Relaxed structures from a DFT study of interstitial Pt in ZnInGaO4 (R3m)

They can include metastable forms and reference structures, such as a clean host or a free molecule. Learned potentials proposed many of the starting structures, and made any amorphous part.

A periodic cell (Ga9In9O36PtZn9, charge +2), relaxed in r2SCAN:
64
Lattice="-4.966 -8.6013 0 4.966 -8.6013 0 -1.6553 -4.7785 8.5883" pbc="T T T"
Zn -3.302 -11.471 0.014
Zn -4.77 -8.533 0.044
Zn -1.613 -3.069 0.043
Pt 1.148 -8.304 0.268
O -1.672 -6.678 0.53
O 0.074 -15.254 0.559
O 1.664 -12.502 0.559
O -1.667 -12.414 0.587
O -0.112 -9.831 0.569
O 3.665 -9.76 0.606
O -3.257 -9.579 0.573
O 1.84 -6.448 0.569
O 0.049 -3.854 0.574
O 1.543 -8.531 2.269
Ga -1.581 -6.73 2.448
O 0.007 -17.158 2.546
Ga -0.017 -15.272 2.5
Ga 1.634 -12.411 2.499
O 3.28 -11.491 2.548
Ga 3.324 -9.561 2.479
Ga -3.322 -9.542 2.543
O -1.659 -8.62 2.451
O 0.018 -5.716 2.45
Ga -0.013 -3.815 2.544
O -1.615 -14.29 2.566
Ga -1.682 -12.404 2.551
O -0.015 -11.518 2.565
O -3.34 -11.447 2.585
Ga -0.084 -9.64 2.577
Ga 1.69 -6.568 2.577
O 1.698 -14.355 2.658
O 3.209 -9.492 4.388
O -1.508 -6.77 4.41
O -3.338 -15.291 4.475
O -0.074 -15.238 4.48
O -5.041 -12.451 4.507
O -1.696 -12.396 4.513
O 1.576 -12.378 4.48
O -3.32 -9.472 4.506
O -0.01 -9.527 4.474
In 1.748 -14.384 4.95
In -0.057 -17.157 5.485
In -3.358 -11.436 5.52
In 3.248 -11.432 5.484
In -1.732 -14.304 5.556
In -0.063 -11.411 5.556
In -1.671 -8.573 5.603
In 1.611 -8.57 5.566
In -0.029 -5.726 5.603
O -5.039 -10.464 6.535
O -1.679 -16.239 6.575
O -3.396 -13.345 6.62
O 1.641 -10.489 6.574
O -1.724 -10.449 6.619
O -0.036 -7.619 6.639
O -3.388 -7.425 6.607
O -1.883 -4.814 6.606
O -0.298 -13.204 6.789
Zn 1.286 -14.123 7.492
Zn -3.16 -19.029 8.511
Zn -1.65 -16.414 8.513
Zn -4.919 -10.537 8.471
Zn -3.286 -13.401 8.582
Zn -1.622 -10.52 8.581

A periodic cell (Ga25In25O100PtZn25, charge +4), relaxed in r2SCAN:
176
Lattice="-8.2766 -4.7785 8.5883 0 9.557 8.5883 -8.2766 4.7785 -8.5883" pbc="T T T"
Ga -9.951 3.819 -6.07
Ga -6.642 3.848 -6.054
Ga -8.273 6.672 -6.053
O -8.298 4.774 -6.033
O -9.994 3.797 -4.125
O -6.676 3.856 -4.064
O -8.284 6.64 -4.062
In -4.973 4.724 -3.158
In -6.679 7.68 -3.158
In -8.373 4.731 -3.093
In -13.25 1.918 -3.04
In -9.959 1.896 -3.05
In -6.647 1.898 -3.03
In -3.294 1.898 -3.032
In -11.623 4.776 -3.048
In -9.964 7.644 -3.028
In -8.287 10.547 -3.028
O -11.596 2.871 -1.975
O -8.295 2.88 -1.985
O -4.97 2.882 -2
O -9.937 5.724 -1.984
O -8.272 8.603 -1.998
O -6.457 5.836 -1.811
Pt -4.971 6.695 -0.706
Zn -13.247 0.032 -0.019
Zn -9.934 0.004 -0.008
Zn -6.627 0.007 0.028
Zn -3.313 0.008 0.025
Zn -0.01 0.006 -0.006
Zn -8.343 2.764 -0.035
Zn -4.968 2.832 -0.044
Zn -11.613 2.861 -0.019
Zn -10.06 5.735 -0.033
Zn -11.59 8.601 0.027
Zn -8.318 8.628 -0.041
Zn -9.931 11.473 0.027
Zn -6.992 5.53 0.204
O -4.966 4.93 0.418
O -6.502 7.576 0.417
O -13.251 1.92 0.604
O -9.984 1.895 0.587
O -6.639 1.956 0.555
O -3.297 1.955 0.554
O -8.536 4.633 0.641
O -11.637 4.753 0.587
O -9.91 7.616 0.555
O -8.235 10.514 0.555
O -4.967 2.954 2.399
O -6.665 5.715 2.381
O -3.272 5.718 2.38
O -8.208 8.565 2.396
O -4.972 8.652 2.379
Ga -8.264 -0.96 2.518
Ga -11.574 -0.932 2.533
Ga -4.968 -0.95 2.524
O -6.618 0.024 2.489
O -3.319 0.024 2.492
Ga -13.247 1.916 2.54
Ga -9.943 1.893 2.533
Ga -6.619 1.928 2.531
Ga -3.316 1.928 2.531
Ga -14.877 4.787 2.535
Ga -11.616 4.788 2.533
Ga -9.922 7.645 2.532
Ga -13.247 7.668 2.518
O -11.57 8.598 2.492
Ga -11.586 10.514 2.524
Ga -8.269 10.509 2.532
O -9.919 11.458 2.493
O -13.246 0.001 2.614
O -9.918 -0.004 2.555
O -8.298 2.834 2.6
O -1.64 2.836 2.598
O -14.906 2.874 2.618
O -11.587 2.873 2.614
Ga -8.371 4.729 2.617
Ga -1.568 4.731 2.617
Ga -4.966 4.817 2.597
O -9.976 5.739 2.597
O -13.246 5.758 2.554
Ga -6.597 7.633 2.606
Ga -3.343 7.636 2.6
Ga -4.968 10.622 2.616
O -6.645 11.509 2.597
O -8.225 -0.982 4.461
O -4.971 -0.959 4.465
O -11.545 -0.922 4.524
O -13.247 1.915 4.53
O -9.937 1.863 4.524
O -6.585 1.93 4.478
O -3.355 1.931 4.478
O -14.855 4.813 4.526
O -11.641 4.813 4.524
O -8.26 4.797 4.519
O -4.969 4.827 4.492
O -1.68 4.797 4.52
O -6.59 7.631 4.497
O -3.352 7.631 4.494
O -13.25 7.716 4.463
O -9.904 7.679 4.478
O -11.601 10.522 4.466
O -8.289 10.476 4.477
O -4.971 10.492 4.518
In -11.541 2.904 5.43
In -8.26 -2.882 5.537
In -9.846 -0.047 5.488
In -6.597 -0.003 5.538
In -13.247 5.845 5.495
In -14.912 8.638 5.539
In -11.586 8.636 5.538
In -8.255 2.864 5.558
In -4.97 2.876 5.596
In -6.62 5.742 5.644
In -3.319 5.743 5.642
In -9.932 5.768 5.559
In -8.28 8.606 5.599
In -4.97 8.601 5.645
In -1.663 8.605 5.596
O -9.924 -1.895 6.6
O -6.627 -1.907 6.613
O -8.285 0.945 6.602
O -4.973 0.955 6.624
O -9.947 3.824 6.59
O -6.627 3.818 6.639
O -3.315 3.818 6.641
O -14.888 6.705 6.605
O -11.607 6.704 6.605
O -8.29 6.7 6.641
O -1.65 6.702 6.641
O -13.249 9.566 6.614
O -9.945 9.567 6.623
O -6.634 9.568 6.64
O -3.306 9.569 6.638
O -4.969 6.695 6.665
O -11.762 1.061 6.777
O -13.25 3.63 6.776
Zn -9.903 3.852 8.546
Zn -9.873 -2.011 8.551
Zn -6.611 -1.916 8.566
Zn -8.154 0.958 8.553
Zn -4.973 0.965 8.583
Zn -6.631 3.825 8.614
Zn -8.284 6.696 8.616
Zn -4.968 6.693 8.64
Zn -14.961 6.811 8.557
Zn -11.531 6.806 8.555
Zn -11.209 0.769 8.777
Zn -13.27 4.252 8.783
O -11.72 2.802 9.005
O -8.31 2.838 9.143
O -4.973 2.865 9.15
O -9.979 5.736 9.145
O -6.637 5.732 9.146
O -3.3 5.731 9.146
O -4.969 8.618 9.145
O -1.652 8.61 9.149
O -8.235 -2.882 9.177
O -9.679 -0.143 9.229
O -6.583 -0.027 9.178
O -13.245 6.036 9.227
O -8.29 8.612 9.15
O -14.898 8.666 9.177
O -11.597 8.662 9.177
O -10.006 3.787 10.986
Ga -8.293 2.867 11.12
O -6.645 3.821 11.079
Ga -9.944 5.73 11.12
Ga -6.626 5.736 11.112
O -8.293 6.68 11.078
O -4.967 6.693 11.072
O -8.238 0.962 11.185
O -11.568 6.73 11.188
O -8.314 2.901 13.066
O -9.929 5.697 13.065
O -6.619 5.744 13.053
O -8.276 4.789 15.212

A periodic cell (Ga25In25O100PtZn25, charge +2), relaxed in r2SCAN:
176
Lattice="-8.2766 -4.7785 8.5883 0 9.557 8.5883 -8.2766 4.7785 -8.5883" pbc="T T T"
Ga -6.712 3.755 -6.152
Ga -9.949 3.806 -6.059
O -8.302 4.776 -6.115
Ga -8.284 6.688 -6.065
O -6.825 3.686 -4.186
O -9.958 3.811 -4.108
O -8.279 6.684 -4.124
In -5.338 4.985 -3.683
In -9.94 1.892 -3.058
In -9.949 7.65 -3.056
In -3.282 1.799 -2.997
In -13.236 1.907 -3.045
In -6.664 1.852 -2.995
In -11.607 4.764 -3.035
In -8.375 4.769 -2.996
In -6.669 7.725 -2.995
In -8.28 10.528 -3.037
O -6.707 5.776 -2.086
O -11.577 2.847 -1.971
O -8.303 2.846 -1.957
O -9.983 5.751 -1.971
O -8.322 8.628 -1.97
O -5.017 2.474 -1.754
Pt -4.088 4.265 -1.674
Zn -6.608 5.719 -0.087
Zn -8.314 2.847 0.008
Zn -11.56 2.867 -0.015
Zn -1.654 2.86 0.002
Zn -13.227 5.724 0.019
Zn -9.922 5.729 -0.001
Zn -11.58 8.59 0.041
Zn -8.274 8.579 0
Zn -9.922 11.446 0.015
Zn -6.614 11.432 -0.014
O -4.874 4.721 0.145
Zn -5.019 2.641 0.251
O -13.243 1.885 0.537
O -8.25 4.766 0.538
O -6.6 7.618 0.536
O -6.731 1.832 0.639
O -9.942 1.857 0.598
O -3.258 1.851 0.616
O -11.57 4.77 0.559
O -9.92 7.63 0.563
O -8.268 10.487 0.557
Ga -11.622 -0.941 2.357
Ga -13.237 2.012 2.438
O -4.977 2.912 2.421
O -6.516 5.666 2.388
O -3.36 5.715 2.42
Ga -4.982 -0.961 2.54
O -3.323 -0.018 2.547
O -14.915 2.882 2.472
O -11.567 2.883 2.474
O -8.305 2.867 2.55
Ga -14.898 4.793 2.53
Ga -11.563 4.79 2.526
Ga -8.241 4.77 2.515
O -13.228 5.726 2.515
O -9.894 5.719 2.506
Ga -13.241 7.641 2.525
Ga -9.921 7.632 2.519
Ga -6.599 7.607 2.513
O -11.578 8.591 2.503
O -8.25 8.562 2.505
O -4.985 8.617 2.546
Ga -11.586 10.507 2.525
Ga -8.28 10.471 2.523
O -9.921 11.45 2.516
O -6.631 11.43 2.471
Ga -8.307 -0.968 2.57
O -6.647 -0.02 2.574
Ga -9.948 1.9 2.56
Ga -6.669 1.889 2.588
Ga -3.288 1.89 2.569
O -1.656 2.864 2.555
Ga -1.63 4.764 2.568
Ga -3.319 7.692 2.587
Ga -4.968 10.524 2.558
O -13.262 0.004 2.683
O -10.028 -0.042 2.664
Ga -4.939 4.758 2.759
O -13.234 2.145 4.403
O -8.265 -0.965 4.508
O -4.966 -0.97 4.488
O -9.937 1.923 4.508
O -6.585 1.938 4.502
O -3.359 1.926 4.492
O -14.907 4.796 4.48
O -11.567 4.789 4.473
O -8.214 4.806 4.469
O -1.698 4.804 4.49
O -13.248 7.642 4.465
O -9.929 7.637 4.459
O -6.618 7.569 4.467
O -3.321 7.594 4.5
O -11.592 10.509 4.465
O -8.28 10.478 4.471
O -4.984 10.502 4.506
O -4.952 4.765 4.606
O -11.704 -0.895 4.927
In -13.237 5.74 5.53
In -9.913 5.744 5.524
In -14.897 8.588 5.544
In -11.585 8.594 5.511
In -8.281 8.569 5.523
In -8.244 -2.892 5.58
In -9.826 0.022 5.593
In -6.592 -0.009 5.557
In -11.563 2.923 5.593
In -8.262 2.891 5.556
In -4.985 8.569 5.556
In -1.638 8.572 5.556
In -4.964 2.85 5.677
In -6.63 5.734 5.663
In -3.3 5.733 5.675
O -9.861 -1.959 6.629
O -6.595 -1.921 6.624
O -4.957 0.928 6.642
O -8.2 0.981 6.625
O -13.244 3.846 6.631
O -9.895 3.877 6.623
O -14.882 6.681 6.617
O -11.582 6.694 6.582
O -8.302 6.699 6.65
O -1.632 6.688 6.64
O -13.238 9.547 6.563
O -9.938 9.539 6.582
O -6.655 9.488 6.623
O -3.3 9.469 6.624
O -6.633 3.817 6.669
O -3.29 3.806 6.662
O -4.97 6.696 6.668
O -11.279 1.186 6.833
Zn -11.596 6.681 8.516
Zn -13.289 9.577 8.481
Zn -9.933 9.562 8.517
Zn -6.651 -1.893 8.58
Zn -8.246 0.976 8.59
Zn -6.634 3.824 8.639
Zn -13.248 3.855 8.595
Zn -9.917 3.885 8.587
Zn -8.307 6.705 8.62
Zn -4.976 6.695 8.639
Zn -6.67 9.507 8.588
Zn -3.315 9.513 8.59
Zn -0.037 9.56 8.578
Zn -11.422 1.108 8.838
O -8.28 -2.875 9.15
O -14.881 8.602 9.124
O -11.635 8.623 9.074
O -9.858 -0.024 9.203
O -6.612 0.009 9.156
O -8.312 2.878 9.169
O -4.971 2.859 9.151
O -11.576 2.995 9.225
O -6.652 5.749 9.157
O -3.312 5.733 9.151
O -13.205 5.762 9.185
O -9.981 5.781 9.204
O -8.344 8.616 9.206
O -4.996 8.621 9.169
O -1.664 8.575 9.156
O -8.272 0.97 11.133
Ga -8.283 2.878 11.128
O -6.622 3.822 11.088
Ga -6.626 5.734 11.125
O -8.283 6.69 11.12
O -4.968 6.686 11.089
O -9.931 3.849 11.16
Ga -9.94 5.76 11.157
O -11.603 6.786 11.252
O -8.27 2.866 13.075
O -9.923 5.721 13.095
O -6.619 5.727 13.067
O -8.262 4.75 15.211

A periodic cell (Ga9In9O36PtZn9, charge +2), relaxed in r2SCAN:
64
Lattice="-4.966 -8.6013 0 4.966 -8.6013 0 -1.6553 -4.7785 8.5883" pbc="T T T"
Zn -0.018 -11.46 0.044
O 1.684 -12.442 0.07
Zn -3.289 -5.888 0.129
Zn -1.512 -2.811 0.131
O -0.079 -15.301 0.509
O -1.69 -12.351 0.5
O -0.075 -9.564 0.499
O 3.275 -9.484 0.511
O 1.631 -6.68 0.515
O -3.397 -9.513 0.638
O -1.599 -6.758 0.569
O 0.088 -3.84 0.569
O 1.682 -14.236 2.298
O 0.068 -11.508 2.349
O 3.237 -11.544 2.295
Ga -0.028 -15.111 2.378
O -1.714 -14.267 2.428
Ga 3.139 -9.624 2.378
O 1.567 -8.585 2.444
Ga -1.675 -12.374 2.476
Ga -0.053 -9.567 2.474
Ga -1.637 -6.696 2.51
Ga 1.623 -6.671 2.474
O -0.011 -5.729 2.506
Ga 0.013 -3.838 2.51
O -0.113 -17.137 2.631
O -3.319 -11.436 2.577
Ga -3.339 -9.542 2.609
O -1.689 -8.613 2.563
Ga 1.652 -12.423 2.705
O 0.093 -14.961 4.317
O 3.077 -9.808 4.317
O -3.345 -15.268 4.434
O -5.037 -12.397 4.426
O -1.607 -12.376 4.421
O -0.023 -9.627 4.42
O -1.716 -6.649 4.425
Pt -0.819 -16.731 4.476
O 1.641 -12.417 4.551
O -3.343 -9.537 4.561
In -3.31 -11.494 5.426
In -1.633 -8.592 5.432
In -1.708 -14.231 5.507
In 1.538 -8.611 5.495
In -0.029 -5.719 5.47
In 1.667 -14.315 5.616
In -0.027 -11.454 5.619
In 3.295 -11.491 5.622
O -1.604 -16.278 6.383
In 0.359 -17.41 6.558
O -3.349 -13.379 6.562
O -0.043 -13.396 6.605
O -1.71 -10.483 6.588
O 1.645 -10.465 6.606
O -0.017 -7.615 6.555
O -1.641 -4.789 6.607
O -4.947 -10.806 6.721
O -3.046 -7.516 6.724
Zn -3.385 -13.397 8.526
Zn 3.29 -13.37 8.533
Zn -1.667 -10.508 8.541
Zn -0.025 -7.575 8.515
Zn -0.095 -13.344 8.552
Zn 1.575 -10.448 8.557

A periodic cell (Ga9In9O36PtZn9, charge +2), relaxed in r2SCAN:
64
Lattice="-4.966 -8.6013 0 4.966 -8.6013 0 -1.6553 -4.7785 8.5883" pbc="T T T"
Zn 1.608 -14.299 0.015
Zn 3.278 -11.413 0.021
Zn -1.515 -8.44 0.241
Zn 1.611 -3.046 0.225
O -0.041 -15.302 0.505
O 1.621 -12.382 0.513
O 3.313 -9.481 0.506
O -1.594 -12.506 0.597
O 0.115 -9.537 0.6
O 1.666 -6.674 0.574
O -1.638 -6.546 0.592
O -0.091 -3.877 0.591
O 0.137 -17.26 2.331
O -3.295 -11.37 2.337
O -1.713 -8.626 2.346
Ga 0.018 -15.33 2.456
O 1.624 -14.311 2.465
Ga -1.62 -12.418 2.515
Ga 1.646 -12.396 2.479
O 0.007 -11.451 2.522
O 3.296 -11.421 2.464
Ga 0.031 -9.559 2.517
Ga 3.371 -9.521 2.455
Ga -1.711 -6.668 2.503
Ga 1.685 -6.683 2.489
Ga -0.023 -3.749 2.502
O -1.62 -14.344 2.625
O 1.699 -8.593 2.629
O -0.02 -5.697 2.674
Ga -3.279 -9.555 2.79
O -1.519 -18.126 4.425
O 0.059 -15.39 4.424
O 1.685 -12.414 4.411
O -4.861 -12.256 4.429
O -1.714 -12.327 4.427
O -0.093 -9.518 4.428
O -1.728 -6.825 4.428
O -3.311 -15.266 4.455
O -3.284 -9.55 4.616
In -0.143 -5.628 5.043
In -1.543 -14.268 5.295
In 1.674 -8.692 5.295
In 1.655 -14.332 5.493
In 0.015 -11.45 5.477
In 3.33 -11.435 5.496
In 0.005 -17.179 5.643
In -3.281 -11.44 5.698
In -1.645 -8.603 5.693
O -1.626 -4.772 6.426
O -1.827 -16.12 6.543
O 0.047 -13.365 6.504
O 1.688 -10.519 6.506
O -4.986 -10.493 6.645
O -1.59 -10.521 6.628
O -3.315 -7.599 6.648
O -2.819 -13.204 6.834
O 0.114 -8.099 6.82
Pt -3.76 -14.998 7.083
Zn 3.296 -13.353 8.416
Zn 0.011 -13.35 8.457
Zn 1.659 -10.512 8.46
Zn -1.675 -16.215 8.587
O -4.932 -14.325 8.575
Zn -1.619 -10.514 8.552

A periodic cell (Ga9In9O36PtZn9, charge +3, atomic moments summing to 1 μB), relaxed in r2SCAN:
64
Lattice="-4.966 -8.6013 0 4.966 -8.6013 0 -1.6553 -4.7785 8.5883" pbc="T T T"
Zn 0.001 -11.476 0.014
Zn -1.469 -8.54 0.052
Zn 1.688 -3.061 0.054
Pt 4.496 -8.336 0.263
O 0.12 -15.123 0.538
O 3.223 -9.757 0.539
O 1.627 -6.679 0.523
O -1.613 -12.446 0.583
O 1.635 -12.418 0.584
O -3.016 -9.73 0.605
O 0.037 -9.594 0.585
O -1.607 -6.661 0.551
O -0.006 -3.886 0.551
O -0.127 -17.133 2.266
O -1.629 -14.332 2.424
O 1.663 -8.631 2.425
Ga 1.725 -6.734 2.438
O 1.661 -14.311 2.507
O -3.338 -11.496 2.538
O 3.289 -11.493 2.511
Ga -3.286 -9.575 2.501
O -1.648 -8.57 2.541
Ga -1.685 -6.683 2.489
Ga -0.024 -3.807 2.49
Ga 0.016 -15.193 2.635
Ga -1.665 -12.424 2.554
Ga 1.627 -12.412 2.555
O -0.024 -11.459 2.597
Ga -0.007 -9.554 2.554
Ga 3.23 -9.627 2.634
O 0.032 -5.757 2.637
O -3.148 -15.388 4.392
O -3.416 -9.5 4.402
O -1.664 -18.134 4.505
O -0.03 -15.303 4.506
O -1.728 -12.468 4.504
O -5.058 -12.368 4.468
O 1.642 -12.422 4.513
O -0.001 -9.478 4.504
O -1.757 -6.643 4.466
In 0.091 -5.793 4.897
In -3.368 -11.444 5.495
In -0.044 -11.446 5.512
In -1.709 -8.569 5.494
In -0.037 -17.186 5.601
In -1.688 -14.332 5.621
In 1.577 -14.316 5.579
In 3.251 -11.419 5.578
In 1.633 -8.581 5.622
O -1.719 -10.478 6.535
O -1.692 -16.229 6.645
O -3.52 -13.419 6.599
O -0.07 -13.345 6.624
O -4.983 -10.512 6.599
O 1.588 -10.475 6.623
O -3.324 -7.638 6.599
O -0.073 -7.447 6.597
O 3.055 -13.238 6.817
Zn -5.248 -14.171 7.41
Zn -1.632 -10.53 8.473
Zn -4.841 -10.433 8.53
Zn -3.323 -7.806 8.529
Zn -0.051 -13.379 8.573
Zn 1.622 -10.476 8.572

A periodic cell (Ga9In9O36PtZn9, charge +4), relaxed in HSE06:
64
Lattice="-4.966 -8.6013 0 4.966 -8.6013 0 -1.6553 -4.7785 8.5883" pbc="T T T"
Zn -1.687 -13.967 0.214
Zn -4.653 -8.771 0.223
Zn 1.323 -8.775 0.216
O -0.162 -15.376 0.42
O 3.302 -9.381 0.422
O 1.777 -6.766 0.398
O 1.633 -12.414 0.57
O -1.678 -6.703 0.55
O -0.005 -3.807 0.55
O -1.672 -12.206 0.676
O -3.143 -9.661 0.707
O -0.2 -9.661 0.677
O 1.585 -14.377 2.44
O -1.669 -14.317 2.412
O 3.309 -11.393 2.442
O 1.628 -8.606 2.412
O 0.045 -5.765 2.389
O -0.006 -17.201 2.457
Ga 1.641 -12.42 2.517
Ga -1.658 -6.693 2.509
Ga -0.002 -3.827 2.509
Ga -0.046 -15.301 2.602
Ga -1.68 -12.377 2.63
Ga -0.057 -9.567 2.631
Ga 3.295 -9.517 2.599
Ga 1.662 -6.699 2.557
O -3.339 -11.485 2.667
O -0.009 -11.469 2.692
Ga -3.276 -9.582 2.661
O -1.659 -8.576 2.666
O -1.709 -18.111 4.525
O -3.297 -15.304 4.454
O -0.072 -15.273 4.526
O -5.016 -12.49 4.484
O 1.693 -12.451 4.469
O -1.628 -6.621 4.483
O -1.668 -12.509 4.559
O -3.352 -9.538 4.558
O 0.063 -9.512 4.559
In 1.65 -14.381 5.429
In -0.038 -11.452 5.4
In 3.344 -11.447 5.428
In 0.03 -5.757 5.489
In -0.009 -17.201 5.636
In -1.717 -14.365 5.565
In -3.336 -11.47 5.573
In -1.671 -8.585 5.573
In 1.647 -8.54 5.564
O -1.687 -16.233 6.631
O -3.35 -13.403 6.604
O -5.014 -10.534 6.602
O -1.647 -10.522 6.573
O -3.319 -7.599 6.602
O -0.003 -7.607 6.603
O 0.19 -13.263 6.747
O 1.642 -10.743 6.746
O 3.11 -13.266 6.774
Pt 1.644 -12.423 7.848
Zn -1.705 -10.491 8.529
Zn -0.004 -19.108 8.562
Zn -1.649 -16.258 8.583
Zn 1.647 -16.25 8.562
Zn -3.338 -13.359 8.561
Zn -0.04 -7.639 8.558

A periodic cell (Ga9In9O36PtZn9, charge +3, net moment 1 μB), relaxed in HSE06:
64
Lattice="-4.966 -8.6013 0 4.966 -8.6013 0 -1.6553 -4.7785 8.5883" pbc="T T T"
Zn -3.308 -11.466 0.01
Zn -4.787 -8.534 0.062
Zn -1.62 -3.054 0.06
Pt 1.206 -8.337 0.273
O -0.076 -9.718 0.544
O -1.676 -6.674 0.522
O 1.762 -6.536 0.546
O 0.049 -15.255 0.558
O 1.651 -12.479 0.559
O -1.67 -12.413 0.583
O 3.589 -9.716 0.603
O -3.277 -9.582 0.588
O 0.042 -3.834 0.589
O 1.524 -8.52 2.259
O -1.647 -8.625 2.433
Ga -1.582 -6.728 2.433
O 0.029 -5.723 2.434
O 0.008 -17.164 2.541
Ga -0.031 -15.277 2.493
O -1.65 -14.306 2.517
Ga 1.632 -12.397 2.492
O -0.019 -11.479 2.514
O 3.286 -11.488 2.543
Ga 3.342 -9.571 2.503
O 1.69 -14.351 2.639
Ga -1.677 -12.407 2.554
O -3.328 -11.453 2.599
Ga -0.084 -9.617 2.643
Ga -3.317 -9.549 2.556
Ga 1.671 -6.579 2.644
Ga -0.006 -3.815 2.556
O 3.214 -9.496 4.401
O -1.493 -6.78 4.389
O -3.33 -15.297 4.509
O -0.084 -15.235 4.474
O -5.035 -12.46 4.508
O -1.658 -12.417 4.521
O 1.567 -12.369 4.472
O -3.311 -9.474 4.508
O -0.001 -9.53 4.508
In 1.761 -14.389 4.878
In -0.048 -17.164 5.494
In -3.349 -11.443 5.509
In 3.258 -11.439 5.492
In -1.723 -14.309 5.58
In -0.053 -11.416 5.58
In -1.669 -8.577 5.608
In 1.626 -8.579 5.595
In -0.024 -5.727 5.609
O -5.025 -10.474 6.528
O -1.663 -16.233 6.589
O -3.376 -13.345 6.61
O -1.715 -10.466 6.61
O 1.645 -10.505 6.588
O -0.033 -7.622 6.63
O -3.373 -7.446 6.591
O -1.859 -4.819 6.589
O -0.246 -13.233 6.849
Zn 1.39 -14.184 7.394
Zn -3.19 -19.031 8.527
Zn -1.664 -16.385 8.528
Zn -4.946 -10.522 8.474
Zn -3.371 -13.373 8.564
Zn -1.688 -10.459 8.564

A periodic cell (Ga9In9O36PtZn9, charge +2), relaxed in HSE06:
64
Lattice="-4.966 -8.6013 0 4.966 -8.6013 0 -1.6553 -4.7785 8.5883" pbc="T T T"
Zn -0.008 -11.46 0.024
Zn 1.592 -14.31 0.053
Zn 3.26 -11.421 0.054
O -3.202 -9.615 0.127
Zn -3.307 -11.674 0.254
Zn -1.471 -8.495 0.255
O 1.62 -6.666 0.519
O -0.047 -15.331 0.588
O 1.632 -12.407 0.596
O 3.325 -9.491 0.589
O -1.642 -6.588 0.633
O -0.078 -3.88 0.633
O -1.581 -12.527 0.679
O 0.13 -9.564 0.679
O 0.112 -17.263 2.437
O -3.291 -11.388 2.406
O -1.71 -8.651 2.407
Ga 1.636 -6.674 2.382
Ga -0.024 -15.333 2.543
O 1.59 -14.326 2.497
Ga 1.629 -12.405 2.539
O 3.273 -11.41 2.497
Ga 3.338 -9.509 2.544
Ga -1.766 -6.71 2.503
Ga -0.034 -3.71 2.503
Ga -1.632 -12.45 2.601
O -0.012 -11.457 2.613
Ga 0.038 -9.558 2.601
O -1.728 -14.403 2.69
O 1.681 -8.497 2.692
O 0.002 -5.73 2.729
Ga -3.286 -9.566 2.8
O -4.927 -12.187 4.415
O -1.838 -6.836 4.415
O -1.591 -18.128 4.49
O 0.01 -15.356 4.489
O -1.712 -12.412 4.505
O 1.679 -12.433 4.466
O -0.035 -9.508 4.505
O -3.291 -9.564 4.635
In -0.351 -5.529 4.91
O -3.428 -15.218 4.953
In -1.561 -14.328 5.537
In 0 -11.464 5.492
In 1.698 -8.677 5.537
In 1.593 -14.339 5.571
In 3.285 -11.406 5.573
In 0.019 -17.208 5.671
In -3.303 -11.456 5.685
In -1.657 -8.605 5.685
O -1.709 -4.743 6.481
O -1.602 -16.272 6.647
O 0.018 -13.346 6.591
O -1.619 -10.528 6.615
O 1.64 -10.536 6.59
O -4.985 -10.534 6.675
O -3.297 -7.611 6.676
Pt -4.075 -14.848 6.912
O -2.973 -13.176 6.853
O -0.004 -8.032 6.853
Zn 0.033 -13.377 8.535
Zn -1.678 -10.496 8.529
Zn 1.672 -10.536 8.535
Zn -1.625 -4.792 8.497

A periodic cell (Ga9In9O36PtZn9, charge +4), relaxed in DD-RSH-CAM:
64
Lattice="-4.966 -8.6013 0 4.966 -8.6013 0 -1.6553 -4.7785 8.5883" pbc="T T T"
Zn -1.676 -13.99 0.242
Zn 1.345 -8.768 0.243
Zn -4.679 -8.765 0.252
O -0.172 -15.381 0.417
O 3.3 -9.371 0.418
O 1.789 -6.773 0.403
O 1.629 -12.414 0.577
O -1.676 -6.706 0.558
O -0.001 -3.806 0.557
O -1.673 -12.221 0.68
O -3.157 -9.652 0.711
O -0.188 -9.652 0.68
O 1.584 -14.379 2.443
O -1.667 -14.321 2.425
O 3.309 -11.391 2.442
O 1.633 -8.605 2.424
O 0.045 -5.765 2.397
O -0.014 -17.197 2.466
Ga 1.638 -12.418 2.517
Ga -1.66 -6.698 2.507
Ga 0.001 -3.822 2.505
Ga -0.043 -15.3 2.615
Ga -1.678 -12.374 2.627
Ga -0.059 -9.57 2.627
Ga 3.295 -9.522 2.612
Ga 1.661 -6.698 2.554
O -3.335 -11.484 2.662
O -0.012 -11.466 2.681
Ga -3.275 -9.582 2.658
O -1.658 -8.579 2.662
O -3.298 -15.304 4.446
O -1.712 -18.116 4.527
O -0.07 -15.27 4.529
O -5.018 -12.486 4.478
O 1.69 -12.448 4.461
O -3.351 -9.538 4.549
O -1.631 -6.621 4.48
O -1.662 -12.503 4.553
O 0.062 -9.518 4.553
In 1.652 -14.38 5.433
In -0.039 -11.45 5.407
In 3.345 -11.448 5.432
In 0.029 -5.753 5.479
In -0.009 -17.203 5.635
In -1.718 -14.362 5.557
In -3.336 -11.469 5.571
In -1.671 -8.588 5.571
In 1.645 -8.541 5.556
O -1.69 -16.231 6.616
O -3.349 -13.404 6.587
O -5.009 -10.532 6.593
O -1.652 -10.52 6.564
O -3.319 -7.605 6.592
O -0.001 -7.606 6.585
O 0.212 -13.25 6.74
O 1.644 -10.769 6.741
O 3.082 -13.251 6.767
Pt 1.643 -12.422 7.85
Zn -1.705 -10.49 8.532
Zn -0.001 -19.108 8.564
Zn -1.66 -16.25 8.583
Zn -3.338 -13.37 8.561
Zn -3.319 -7.654 8.563
Zn -0.029 -7.634 8.559
